Relaxed structures from a DFT study of interstitial Mo in AlAs (F-43m)

They can include metastable forms and reference structures, such as a clean host or a free molecule. Learned potentials proposed many of the starting structures, and made any amorphous part.

A periodic cell (Al27As27Mo, charge +5, net moment 1 μB), relaxed in HSE06:
55
Lattice="-8.5181 0 8.5181 0 8.5181 8.5181 -8.5181 8.5181 0" pbc="T T T"
Al -0.128 0.135 0.124
Al -2.718 2.754 0.095
Al -5.678 5.686 0.21
Al -2.697 0.137 2.691
Al -0.099 2.731 2.712
Al -5.647 2.844 2.864
Al -2.855 5.646 2.862
Al -8.469 5.665 2.872
Al -5.676 8.463 2.866
As -4.255 4.253 4.26
As -7.072 7.067 4.267
As -9.911 9.928 4.312
Al -5.667 0.17 5.663
Al -8.469 2.843 5.685
Al -2.859 2.848 5.654
Al -11.13 5.689 5.657
Al -5.665 5.652 5.67
Al -0.204 5.697 5.673
Al -8.473 8.464 5.662
Al -2.863 8.473 5.681
Al -5.666 11.139 5.676
As -7.076 4.252 7.078
As -9.899 7.119 7.134
As -4.262 7.071 7.073
As -12.733 9.938 7.12
As -7.119 9.898 7.119
As -9.948 12.729 7.116
Al -5.682 2.846 8.474
Al -8.472 5.647 8.478
Al -2.865 5.67 8.472
Al -11.33 8.52 8.526
Al -5.651 8.474 8.473
Al -8.513 11.333 8.517
As -9.919 4.311 9.932
As -7.13 7.132 9.895
As -15.541 9.923 9.94
As -9.932 9.945 9.925
As -4.301 9.938 9.909
As -12.741 12.727 9.906
As -9.925 15.528 9.932
As -12.721 7.12 9.957
As -7.113 12.721 9.957
Al -5.66 5.702 11.13
Al -8.527 8.528 11.325
Al -11.342 11.333 11.343
As -9.956 7.131 12.722
As -12.74 9.9 12.738
As -7.119 9.937 12.73
As -9.9 12.719 12.744
As -15.587 12.755 12.789
As -12.741 15.548 12.769
Mo -14.19 14.168 14.186
As -9.941 9.934 15.548
As -12.781 12.749 15.593
As -15.602 15.549 15.627

A periodic cell (Al27As27Mo, charge +6, net moment 2 μB), relaxed in HSE06:
55
Lattice="-8.5181 0 8.5181 0 8.5181 8.5181 -8.5181 8.5181 0" pbc="T T T"
Al -5.722 5.717 0.031
Al -2.802 0.028 2.807
Al -5.673 2.848 2.847
Al -8.49 5.719 2.805
Al -2.852 5.694 2.853
As -4.26 4.229 4.26
As -7.076 7.089 4.258
As -9.94 9.926 4.262
Al -8.53 8.506 5.621
Al -5.715 0.027 5.715
Al -8.505 2.826 5.706
Al -2.847 2.852 5.674
Al -5.665 5.695 5.67
Al -0.027 5.719 5.719
Al -11.215 5.795 5.814
Al -5.863 11.271 5.852
As -7.087 4.252 7.088
As -4.251 7.087 7.08
As -12.78 9.928 7.094
As -9.947 12.754 7.09
As -9.863 7.15 7.181
As -7.183 9.801 7.191
Al -8.514 0.05 8.522
Al -11.333 2.829 8.527
Al -5.702 2.834 8.511
Al -8.517 5.632 8.52
Al -2.797 5.718 8.495
Al -11.425 8.507 8.506
Al -5.609 8.504 8.533
Al -8.52 11.421 8.521
As -9.951 4.251 9.949
As -7.175 7.153 9.859
As -9.859 9.804 9.857
As -15.622 9.94 9.933
As -4.257 9.927 9.944
As -9.92 15.606 9.926
As -12.782 7.086 9.961
As -12.75 12.766 9.98
As -7.091 12.754 9.952
Al -5.819 5.794 11.223
Al -11.178 11.277 11.187
Al -8.53 2.83 11.334
Al -14.228 8.543 11.329
Al -8.508 8.504 11.419
As -9.96 7.088 12.784
As -7.096 9.924 12.777
As -12.778 10.012 12.78
As -15.583 12.766 12.803
Mo -12.778 12.752 12.785
As -9.97 12.768 12.76
As -12.774 15.516 12.779
Al -11.325 8.545 14.231
As -9.928 9.937 15.627
As -12.806 12.767 15.579
As -15.631 15.604 15.632

A periodic cell (Al27As27Mo, charge +3, net moment 3 μB), relaxed in DD-RSH-CAM:
55
Lattice="-8.5181 0 8.5181 0 8.5181 8.5181 -8.5181 8.5181 0" pbc="T T T"
Al -0.014 2.791 2.803
Al -2.86 5.652 2.84
Al -5.721 8.496 2.799
As -4.271 4.246 4.25
As -7.101 7.075 4.252
As -9.958 9.933 4.254
Al -8.529 8.501 5.615
Al -2.861 2.833 5.659
Al -5.681 5.652 5.66
Al -0.015 5.692 5.702
Al -2.818 8.495 5.702
Al -11.233 5.801 5.806
Al -5.821 11.208 5.803
As -7.1 4.244 7.08
As -4.271 7.074 7.08
As -12.785 9.933 7.08
As -9.957 12.759 7.081
As -9.866 7.161 7.174
As -7.181 9.845 7.164
Al -5.718 2.791 8.505
Al -8.529 5.596 8.509
Al -2.818 5.692 8.505
Al -11.425 8.502 8.51
Al -5.631 8.502 8.509
Al -0.011 8.498 8.51
Al -2.821 11.309 8.515
Al -8.529 11.39 8.509
Al -5.721 14.211 8.514
As -7.194 7.163 9.843
As -9.957 4.244 9.939
As -12.787 7.075 9.938
As -9.876 9.845 9.856
As -15.636 9.915 9.92
As -4.273 9.932 9.939
As -7.101 12.76 9.937
As -9.942 15.61 9.922
As -12.778 12.755 9.977
Al -5.826 5.802 11.212
Al -11.236 11.208 11.217
Al -2.82 8.506 11.319
Al -8.525 14.211 11.317
Al -8.529 8.502 11.405
Al -5.68 11.35 11.359
As -9.957 7.074 12.766
As -7.1 9.932 12.765
As -12.787 9.97 12.769
As -15.579 12.755 12.778
Mo -12.788 12.765 12.768
As -9.997 12.757 12.761
As -12.786 15.557 12.77
Al -5.719 8.505 14.218
Al -8.525 11.309 14.217
As -9.94 9.915 15.617
As -12.795 12.756 15.56
As -15.635 15.61 15.615

A periodic cell (Al27As27Mo, charge +2, net moment 2 μB), relaxed in DD-RSH-CAM:
55
Lattice="-8.5181 0 8.5181 0 8.5181 8.5181 -8.5181 8.5181 0" pbc="T T T"
Al -0.016 2.8 2.813
Al -2.859 5.656 2.834
Al -5.712 8.511 2.81
As -4.271 4.247 4.25
As -7.105 7.079 4.247
As -9.953 9.931 4.257
Al -8.53 8.496 5.633
Al -2.857 2.832 5.664
Al -5.686 5.656 5.662
Al -0.017 5.685 5.695
Al -2.836 8.513 5.684
Al -11.269 5.812 5.763
Al -5.837 11.226 5.772
As -7.105 4.238 7.077
As -4.266 7.077 7.078
As -12.784 9.932 7.086
As -9.953 12.759 7.087
As -9.871 7.13 7.168
As -7.162 9.839 7.167
Al -5.708 2.801 8.508
Al -8.513 5.603 8.526
Al -2.826 5.684 8.508
Al -11.409 8.495 8.507
Al -5.637 8.481 8.528
Al -0.013 8.504 8.508
Al -2.84 11.325 8.494
Al -8.526 11.372 8.51
Al -5.714 14.203 8.497
As -9.963 4.238 9.933
As -12.794 7.079 9.933
As -7.139 7.106 9.896
As -9.87 9.836 9.871
As -15.637 9.923 9.921
As -4.269 9.938 9.933
As -7.106 12.767 9.933
As -9.947 15.615 9.921
As -12.762 12.743 9.951
Al -11.255 11.22 11.207
Al -5.752 5.748 11.296
Al -2.824 8.514 11.327
Al -8.54 14.203 11.326
Al -8.509 8.479 11.397
Al -5.685 11.351 11.353
As -9.962 7.079 12.77
As -7.107 9.938 12.767
As -12.79 9.983 12.764
As -15.616 12.746 12.792
Mo -12.794 12.777 12.764
As -10.01 12.755 12.753
As -12.771 15.611 12.785
Al -5.713 8.514 14.212
Al -8.544 11.325 14.198
As -12.803 12.756 15.544
As -9.945 9.92 15.611
As -15.637 15.615 15.608

A periodic cell (Al27As27Mo, charge +1, net moment 1 μB), relaxed in DD-RSH-CAM:
55
Lattice="-8.5181 0 8.5181 0 8.5181 8.5181 -8.5181 8.5181 0" pbc="T T T"
Al -2.857 5.664 2.836
Al -8.525 11.335 2.829
As -7.099 7.084 4.237
As -4.27 4.245 4.25
As -9.951 9.928 4.252
Al -8.544 8.475 5.636
Al -2.853 2.826 5.668
Al -11.314 5.719 5.718
Al -5.683 5.665 5.665
Al -8.524 14.192 5.697
Al -5.82 11.278 5.796
As -7.098 4.241 7.08
As -9.921 7.087 7.121
As -4.255 7.082 7.08
As -7.161 9.831 7.145
As -12.789 9.929 7.086
As -9.946 12.756 7.092
Al -8.528 5.617 8.511
Al -11.406 8.477 8.495
Al -5.649 8.476 8.527
Al -0.012 8.52 8.508
Al -14.21 11.337 8.515
Al -8.529 11.343 8.511
Al -2.848 11.339 8.503
Al -11.339 14.192 8.516
Al -5.719 14.193 8.502
As -9.959 4.24 9.94
As -12.804 7.083 9.939
As -7.136 7.088 9.901
As -9.898 9.832 9.879
As -15.633 9.937 9.924
As -4.267 9.93 9.934
As -12.758 12.753 9.94
As -7.112 12.758 9.926
As -9.941 15.622 9.921
Al -11.239 11.282 11.225
Al -5.741 5.717 11.301
Al -14.214 8.537 11.344
Al -2.835 8.502 11.338
Al -8.534 14.195 11.321
Al -8.513 8.476 11.386
Al -5.687 11.345 11.35
As -9.957 12.757 12.739
As -9.959 7.082 12.781
As -7.105 9.929 12.769
As -12.789 10.012 12.769
As -15.617 12.752 12.798
Mo -12.789 12.778 12.767
As -12.788 15.611 12.769
Al -11.363 8.536 14.192
Al -5.703 8.502 14.201
Al -8.532 11.337 14.19
As -9.946 9.939 15.609
As -12.82 12.755 15.593
As -15.637 15.622 15.614

A periodic cell (Al27As27Mo), relaxed in DD-RSH-CAM:
55
Lattice="-8.5181 0 8.5181 0 8.5181 8.5181 -8.5181 8.5181 0" pbc="T T T"
Al -2.841 5.677 2.843
Al -8.501 11.354 2.851
As -7.097 7.094 4.249
As -4.259 4.257 4.261
As -9.939 9.939 4.258
Al -11.314 5.726 5.727
Al -5.678 5.677 5.679
Al -8.52 8.506 5.66
Al -5.734 11.299 5.737
Al -11.355 11.354 5.683
Al -8.502 14.196 5.694
As -7.091 4.245 7.093
As -9.911 7.111 7.128
As -4.247 7.093 7.098
As -12.781 9.939 7.098
As -7.122 9.897 7.129
As -9.935 12.779 7.102
Al -8.521 0.012 8.519
Al -8.516 5.642 8.522
Al -11.379 8.506 8.518
Al -5.654 8.505 8.525
Al -14.189 11.353 8.535
Al -8.517 11.364 8.521
Al -11.344 14.197 8.534
Al -5.693 14.2 8.506
As -9.944 4.246 9.948
As -12.789 7.094 9.942
As -7.122 7.112 9.917
As -15.618 9.943 9.938
As -9.91 9.897 9.916
As -4.253 9.94 9.944
As -12.763 12.784 9.944
As -7.101 12.781 9.939
As -9.932 15.632 9.932
Al -5.72 5.724 11.317
Al -11.303 11.299 11.303
Al -8.534 14.199 11.346
Al -14.201 8.53 11.356
Al -8.513 8.506 11.384
Al -5.681 11.355 11.358
Al -11.354 17.022 11.36
As -9.939 7.092 12.791
As -12.78 9.946 12.776
As -7.095 9.94 12.786
As -15.609 12.783 12.793
Mo -12.779 12.794 12.778
As -9.947 12.788 12.763
As -12.776 15.617 12.78
Al -11.356 8.53 14.199
Al -8.535 11.357 14.189
Al -14.197 17.021 14.202
As -9.941 9.945 15.616
As -12.794 12.787 15.614
As -15.625 15.633 15.625
Al -11.365 11.356 17.024

A periodic cell (Al27As27Mo, charge +4, net moment 2 μB), relaxed in DD-RSH-CAM:
55
Lattice="-8.5181 0 8.5181 0 8.5181 8.5181 -8.5181 8.5181 0" pbc="T T T"
Al -0.105 0.104 0.106
Al -2.726 2.776 0.08
Al -5.663 5.651 0.186
Al -2.722 0.112 2.708
Al -0.075 2.736 2.731
Al -5.655 2.841 2.862
Al -8.478 5.658 2.876
Al -2.849 5.651 2.861
Al -5.67 8.466 2.862
As -4.255 4.252 4.259
As -7.075 7.072 4.266
As -9.917 9.924 4.303
Al -5.667 0.149 5.67
Al -8.475 2.838 5.681
Al -2.849 2.849 5.657
Al -11.169 5.669 5.669
Al -5.665 5.655 5.671
Al -0.174 5.686 5.664
Al -8.481 8.468 5.667
Al -2.863 8.485 5.677
Al -5.661 11.191 5.684
As -7.076 4.249 7.079
As -9.905 7.108 7.127
As -4.261 7.078 7.075
As -12.728 9.934 7.114
As -7.117 9.909 7.105
As -9.942 12.74 7.114
Al -5.672 2.842 8.474
Al -8.473 5.653 8.481
Al -2.862 5.665 8.473
Al -11.331 8.509 8.528
Al -5.656 8.488 8.472
Al -8.51 11.337 8.518
As -9.908 4.304 9.94
As -7.119 7.131 9.892
As -15.543 9.919 9.932
As -9.934 9.945 9.926
As -4.292 9.946 9.907
As -12.743 12.734 9.902
As -9.927 15.53 9.933
As -12.729 7.107 9.957
As -7.116 12.728 9.967
Al -5.67 5.681 11.15
Al -8.527 8.519 11.323
Al -11.348 11.336 11.345
As -9.956 7.129 12.732
As -12.756 9.911 12.744
As -7.115 9.927 12.736
As -15.616 12.761 12.747
As -12.716 15.568 12.74
As -9.906 12.723 12.752
Mo -14.194 14.206 14.167
As -9.935 9.93 15.559
As -12.771 12.74 15.628
As -15.612 15.561 15.656

A periodic cell (Al27As27Mo, charge -2, net moment 2 μB), relaxed in DD-RSH-CAM:
55
Lattice="-8.5181 0 8.5181 0 8.5181 8.5181 -8.5181 8.5181 0" pbc="T T T"
Al -0.06 0.064 0.057
Al -2.785 0.06 2.796
Al -5.676 8.498 2.824
As -4.259 4.254 4.26
As -7.103 7.092 4.256
As -9.92 9.963 4.268
Al -5.676 5.675 5.685
Al -8.533 8.498 5.686
Al -2.821 8.499 5.676
Al -5.698 11.307 5.662
Al -11.353 11.357 5.702
As -7.104 4.255 7.102
As -9.974 7.081 7.076
As -4.251 7.096 7.112
As -12.792 9.921 7.085
As -7.109 9.91 7.109
As -9.907 12.779 7.105
Al -11.354 2.851 8.531
Al -8.518 5.702 8.513
Al -11.371 8.507 8.508
Al -5.685 8.5 8.543
Al -8.509 11.347 8.535
Al -14.181 11.352 8.523
Al -11.345 14.178 8.532
As -9.95 4.286 9.932
As -12.798 7.08 9.908
As -9.93 9.912 9.948
As -4.259 9.961 9.925
As -7.08 12.797 9.915
As -9.935 15.61 9.948
As -7.083 7.072 9.974
As -15.618 9.962 9.958
As -12.773 12.775 9.963
Al -8.546 2.848 11.336
Al -11.364 5.703 11.367
Al -8.492 8.505 11.389
Al -11.346 11.345 11.366
Al -5.701 11.347 11.363
Al -14.157 14.194 11.439
Al -8.523 14.17 11.357
As -12.696 15.76 12.622
As -15.661 12.693 12.721
As -9.9 7.071 12.803
As -12.77 9.909 12.767
As -7.062 9.904 12.821
As -9.97 12.797 12.798
Al -11.467 14.251 14.149
Al -8.521 11.349 14.179
Al -16.943 14.203 14.247
Mo -14.18 14.208 14.225
Al -14.175 16.907 14.227
As -9.962 9.966 15.618
As -12.765 12.668 15.633
As -15.762 15.767 15.724
Al -14.243 14.246 16.935

A periodic cell (Al27As27Mo, charge -4), relaxed in DD-RSH-CAM:
55
Lattice="-8.5181 0 8.5181 0 8.5181 8.5181 -8.5181 8.5181 0" pbc="T T T"
Al -2.811 2.795 0.017
Al -8.493 11.264 2.845
As -4.232 4.238 4.244
As -7.085 7.091 4.241
As -9.931 9.9 4.268
Al -5.664 5.659 5.671
Al -8.503 8.498 5.71
Al -11.337 11.327 5.701
As -7.058 9.984 7.04
As -7.098 4.243 7.101
As -9.956 7.051 7.065
As -4.248 7.108 7.088
As -12.784 9.891 7.076
As -9.891 12.783 7.072
Al -8.518 5.681 8.539
Al -11.353 8.475 8.503
Al -5.705 8.529 8.501
Al -0.031 8.51 8.517
Al -14.163 11.33 8.517
Al -8.494 11.342 8.5
Al -11.35 14.151 8.5
As -12.779 7.042 9.903
As -15.598 9.898 9.914
As -9.923 9.915 9.93
As -4.244 9.912 9.935
As -7.058 12.773 9.899
As -9.924 15.571 9.919
As -9.903 4.198 9.951
As -7.054 7.078 9.955
As -12.786 12.788 9.954
Al -11.309 5.678 11.346
Al -14.143 8.5 11.336
Al -5.685 11.322 11.349
Al -8.5 14.144 11.34
Al -11.31 17.012 11.32
Al -8.492 8.486 11.37
Al -11.357 11.347 11.351
Al -14.154 14.196 11.48
As -15.774 12.802 12.591
As -12.687 15.752 12.683
As -9.896 7.074 12.814
As -7.065 9.897 12.802
As -12.82 9.99 12.785
As -9.964 12.791 12.777
Al -11.362 8.533 14.142
Al -8.522 11.341 14.16
Al -14.224 11.558 14.151
Al -16.88 14.196 14.228
Mo -14.192 14.169 14.186
Al -11.496 14.176 14.173
Al -14.192 16.893 14.204
As -9.936 9.928 15.596
As -12.641 12.687 15.705
As -15.665 15.725 15.74
Al -14.171 14.146 16.886

A periodic cell (Al27As27Mo, charge +6), relaxed in DD-RSH-CAM:
55
Lattice="-8.5181 0 8.5181 0 8.5181 8.5181 -8.5181 8.5181 0" pbc="T T T"
Al -0.139 0.137 0.141
Al -2.683 2.68 0.134
Al -5.666 5.694 0.233
Al -2.672 0.137 2.678
Al -0.133 2.676 2.685
Al -5.647 2.857 2.861
Al -2.861 5.639 2.866
Al -8.46 5.667 2.878
Al -5.674 8.454 2.879
As -4.255 4.249 4.261
As -7.064 7.059 4.273
As -9.911 9.913 4.334
Al -5.669 0.24 5.665
Al -8.473 2.856 5.684
Al -2.858 2.856 5.657
Al -5.663 5.642 5.672
Al -11.104 5.693 5.67
Al -0.231 5.693 5.661
Al -8.458 8.451 5.666
Al -2.872 8.458 5.678
Al -5.672 11.109 5.667
As -7.076 4.25 7.079
As -9.893 7.129 7.148
As -4.265 7.063 7.069
As -7.12 9.896 7.128
As -12.718 9.955 7.138
As -9.944 12.729 7.122
Al -5.683 2.856 8.477
Al -8.471 5.638 8.475
Al -2.87 5.67 8.466
Al -11.323 8.528 8.533
Al -5.654 8.457 8.465
Al -8.51 11.336 8.516
As -9.926 4.306 9.929
As -7.146 7.137 9.891
As -15.524 9.914 9.943
As -4.32 9.917 9.917
As -9.929 9.957 9.924
As -12.735 12.728 9.909
As -7.115 12.728 9.949
As -9.921 15.508 9.93
As -12.709 7.131 9.964
Al -5.676 5.694 11.104
Al -8.533 8.534 11.32
Al -11.34 11.335 11.341
As -9.961 7.136 12.707
As -12.73 9.9 12.734
As -7.136 9.959 12.713
As -9.907 12.726 12.737
As -15.568 12.788 12.807
As -12.793 15.567 12.799
Mo -14.182 14.172 14.19
As -9.938 9.919 15.528
As -12.8 12.787 15.569
As -15.575 15.568 15.575

A periodic cell (Al27As27Mo, charge -3, net moment 1 μB), relaxed in DD-RSH-CAM:
55
Lattice="-8.5181 0 8.5181 0 8.5181 8.5181 -8.5181 8.5181 0" pbc="T T T"
Al -0.031 0.011 0.018
Al -2.772 0.038 2.778
As -4.233 4.238 4.242
As -9.894 9.941 4.24
As -7.096 7.093 4.254
Al -5.661 5.662 5.664
Al -8.511 8.51 5.705
Al -11.325 11.33 5.683
As -9.979 7.029 7.019
As -12.78 9.881 7.047
As -7.041 9.967 7.049
As -7.088 4.245 7.09
As -4.252 7.091 7.103
As -9.906 12.775 7.095
Al -14.223 5.71 8.517
Al -8.504 5.709 8.5
Al -11.337 8.481 8.469
Al -5.705 8.502 8.521
Al -14.151 11.324 8.487
Al -8.494 11.322 8.5
Al -11.355 14.152 8.522
As -9.919 4.252 9.903
As -12.758 7.108 9.933
As -15.593 9.93 9.914
As -9.911 9.891 9.923
As -4.24 9.938 9.898
As -7.099 12.76 9.936
As -9.925 15.585 9.924
As -7.027 7.022 9.981
As -12.785 12.761 9.952
Al -8.508 2.819 11.307
Al -11.326 5.678 11.345
Al -11.338 11.336 11.338
Al -5.675 11.32 11.348
Al -14.175 8.515 11.356
Al -8.463 8.473 11.352
Al -8.522 14.159 11.364
Al -14.128 14.125 11.528
As -12.661 15.77 12.628
As -9.91 7.096 12.786
As -12.764 9.942 12.77
As -7.051 9.881 12.798
As -15.799 12.702 12.768
As -9.954 12.764 12.784
Al -14.126 11.476 14.118
Al -11.523 14.147 14.103
Mo -14.147 14.171 14.14
Al -11.352 8.506 14.179
Al -8.491 11.331 14.156
Al -16.964 14.228 14.226
Al -14.181 16.861 14.186
As -9.929 9.941 15.593
As -15.691 15.698 15.739
As -12.794 12.752 15.797
Al -11.338 11.347 17.014

A periodic cell (Al27As27Mo, charge -1, net moment 1 μB), relaxed in DD-RSH-CAM:
55
Lattice="-8.5181 0 8.5181 0 8.5181 8.5181 -8.5181 8.5181 0" pbc="T T T"
Al -5.675 2.839 2.843
Al -2.841 5.67 2.836
Al -5.669 8.519 2.85
As -4.259 4.27 4.26
As -7.096 7.091 4.253
As -9.939 9.947 4.256
Al -2.844 2.84 5.678
Al -11.31 5.732 5.734
Al -5.678 5.669 5.685
Al -14.185 8.51 5.677
Al -8.515 8.504 5.658
Al -2.855 8.519 5.668
Al -5.724 11.28 5.741
As -7.091 4.232 7.098
As -9.9 7.122 7.134
As -4.248 7.095 7.096
As -12.78 9.949 7.097
As -7.132 9.902 7.141
As -9.939 12.794 7.097
Al -8.519 0.009 8.517
Al -8.515 5.627 8.523
Al -11.386 8.504 8.519
Al -5.649 8.505 8.525
Al -14.186 11.344 8.548
Al -8.515 11.379 8.524
Al -11.355 14.198 8.541
As -9.943 4.231 9.946
As -12.788 7.097 9.943
As -7.131 7.122 9.911
As -15.613 9.933 9.946
As -9.901 9.9 9.904
As -4.25 9.949 9.944
As -12.768 12.784 9.948
As -7.095 12.8 9.948
As -9.939 15.638 9.936
Al -5.727 5.727 11.309
Al -11.316 11.28 11.295
Al -8.513 8.504 11.386
Al -17.005 11.349 11.368
Al -8.546 14.2 11.357
Al -11.366 17.027 11.368
As -9.941 7.091 12.787
As -7.096 9.949 12.79
As -12.781 9.952 12.775
As -15.598 12.779 12.794
Mo -12.78 12.798 12.776
As -9.959 12.782 12.762
As -12.777 15.616 12.78
Al -8.546 11.354 14.192
Al -17.01 14.196 14.202
As -9.947 9.935 15.608
As -12.789 12.788 15.608
As -15.618 15.637 15.619
Al -11.368 11.35 17.011
Al -14.199 14.201 17.017

A periodic cell (Al27As27Mo, charge +5, net moment 1 μB), relaxed in DD-RSH-CAM:
55
Lattice="-8.5181 0 8.5181 0 8.5181 8.5181 -8.5181 8.5181 0" pbc="T T T"
Al -0.126 0.133 0.122
Al -2.718 2.757 0.094
Al -5.677 5.685 0.206
Al -2.7 0.135 2.693
Al -0.097 2.731 2.713
Al -5.647 2.844 2.864
Al -2.855 5.646 2.862
Al -8.468 5.663 2.872
Al -5.675 8.463 2.866
As -4.255 4.253 4.26
As -7.072 7.068 4.267
As -9.911 9.926 4.314
Al -5.667 0.169 5.663
Al -8.469 2.842 5.685
Al -2.859 2.848 5.654
Al -11.135 5.688 5.658
Al -5.665 5.652 5.67
Al -0.201 5.697 5.671
Al -8.472 8.463 5.664
Al -2.863 8.473 5.68
Al -5.666 11.147 5.676
As -7.076 4.252 7.078
As -9.9 7.119 7.134
As -4.262 7.072 7.073
As -12.732 9.938 7.121
As -7.118 9.9 7.118
As -9.946 12.728 7.116
Al -5.682 2.846 8.474
Al -8.472 5.647 8.478
Al -2.866 5.67 8.472
Al -11.329 8.519 8.526
Al -5.652 8.475 8.473
Al -8.511 11.332 8.516
As -9.917 4.312 9.934
As -7.131 7.133 9.895
As -15.539 9.922 9.939
As -9.932 9.947 9.925
As -4.301 9.938 9.908
As -12.741 12.727 9.907
As -9.925 15.525 9.932
As -12.721 7.12 9.956
As -7.113 12.72 9.957
Al -5.661 5.702 11.133
Al -8.528 8.528 11.324
Al -11.342 11.333 11.345
As -9.956 7.132 12.722
As -12.742 9.902 12.739
As -7.119 9.937 12.73
As -9.901 12.719 12.744
As -15.59 12.756 12.785
As -12.741 15.547 12.77
Mo -14.191 14.168 14.185
As -9.941 9.934 15.547
As -12.777 12.748 15.596
As -15.601 15.549 15.626

A periodic cell (Al27As27Mo, charge +6, net moment 2 μB), relaxed in DD-RSH-CAM:
55
Lattice="-8.5181 0 8.5181 0 8.5181 8.5181 -8.5181 8.5181 0" pbc="T T T"
Al -5.718 5.713 0.029
Al -2.803 0.028 2.808
Al -5.673 2.849 2.847
Al -8.495 5.716 2.811
Al -2.85 5.693 2.852
As -4.26 4.23 4.259
As -7.076 7.087 4.256
As -9.939 9.927 4.26
Al -8.529 8.507 5.62
Al -5.714 0.027 5.714
Al -8.509 2.828 5.704
Al -2.846 2.853 5.674
Al -5.665 5.695 5.67
Al -0.024 5.715 5.714
Al -11.214 5.799 5.817
Al -5.861 11.265 5.851
As -7.086 4.25 7.087
As -4.25 7.086 7.079
As -12.78 9.928 7.093
As -9.947 12.755 7.089
As -9.86 7.152 7.185
As -7.185 9.797 7.194
Al -8.514 0.053 8.522
Al -11.335 2.832 8.524
Al -5.699 2.837 8.513
Al -8.517 5.629 8.52
Al -2.801 5.714 8.497
Al -11.425 8.508 8.506
Al -5.608 8.505 8.533
Al -8.52 11.422 8.521
As -9.95 4.25 9.949
As -7.179 7.156 9.855
As -9.86 9.8 9.857
As -15.621 9.94 9.933
As -4.256 9.928 9.944
As -9.919 15.603 9.925
As -12.783 7.085 9.962
As -12.752 12.766 9.981
As -7.092 12.756 9.954
Al -5.821 5.799 11.22
Al -11.18 11.272 11.189
Al -8.527 2.833 11.336
Al -14.225 8.546 11.33
Al -8.507 8.505 11.419
As -9.96 7.088 12.786
As -7.096 9.924 12.778
As -12.779 10.004 12.78
As -15.58 12.765 12.801
Mo -12.779 12.755 12.786
As -9.974 12.768 12.763
As -12.773 15.522 12.778
Al -11.327 8.548 14.228
As -9.928 9.937 15.627
As -12.805 12.768 15.578
As -15.631 15.602 15.632
